Tetragonal Ca2Cu3O4Cl2 from first principles

This crystal was modelled from Sr2Cu3O4Cl2 (I4/mmm) by replacing Sr by Ca.

Method
The DFT code relaxed the cell in LDA, with the DFT code's soft PAW datasets, plane waves to 420 eV, Gaussian smearing of 0.1 eV. That geometry also served for r2SCAN. A copy was also relaxed with the machine-learned potential SevenNet-0.

Computing times, on virtual CPUs of a shared Intel Xeon (Granite Rapids) server
Method | k-points | One run
LDA | 6×6×6 | 2.5 min on 1 CPU
r2SCAN | 6×6×6 | 2.5 min on 2 CPUs
HSE06 | 4×4×4 | 2.8 min on 8 CPUs
SevenNet-0 | n/a | under 1 s on 1 CPU
One run is the wall time to compute the 11-atom cell from scratch, at fixed geometry with those k-points, plus any analysis of its bands, orbitals and charges, which differs between methods.

LDA: This metal's phonons change too much with the k-mesh or smearing to give. LDA often misses the gap of magnetic compounds like this one. The spins were started parallel, and another order may lie lower.

Properties
Method | Formation energy (eV/atom) | Spin moment per atom (μB) | Volume per atom (Å³) | Bulk modulus (GPa)
LDA | −1.715 | 0.04 | 14.75 | n/a
SevenNet-0 | −1.524 | n/a | 16.02 | 65
r2SCAN | n/a | 0.10 | n/a | n/a

It has no band gap in LDA, and the states at the Fermi level are mainly Cu d and O p. The hybrid HSE06 in a DFT program disagrees on the spin moment per atom, giving 0.27 μB.

Stability
At 0 K, LDA finds no imaginary vibration at the zone centre.

Structure
The crystal is tetragonal (I4/mmm). Its primitive cell in JSON:
{"lattice_angstrom": [[5.2832, 0.0, 0.0], [0.0, 5.2832, 0.0], [2.6416, -2.6416, 5.8133]], "species": ["O", "O", "O", "O", "Cl", "Cl", "Cu", "Cu", "Cu", "Ca", "Ca"], "fractional": [[0.7419, 0.2581, 0.0], [0.2581, 0.7419, 0.0], [0.2581, 0.2581, 0.0], [0.7419, 0.7419, 0.0], [0.25, 0.25, 0.5], [0.75, 0.75, 0.5], [0.0, 0.0, 0.0], [0.5, 0.0, 0.0], [0.0, 0.5, 0.0], [0.6366, 0.3634, 0.7268], [0.3634, 0.6366, 0.2732]]}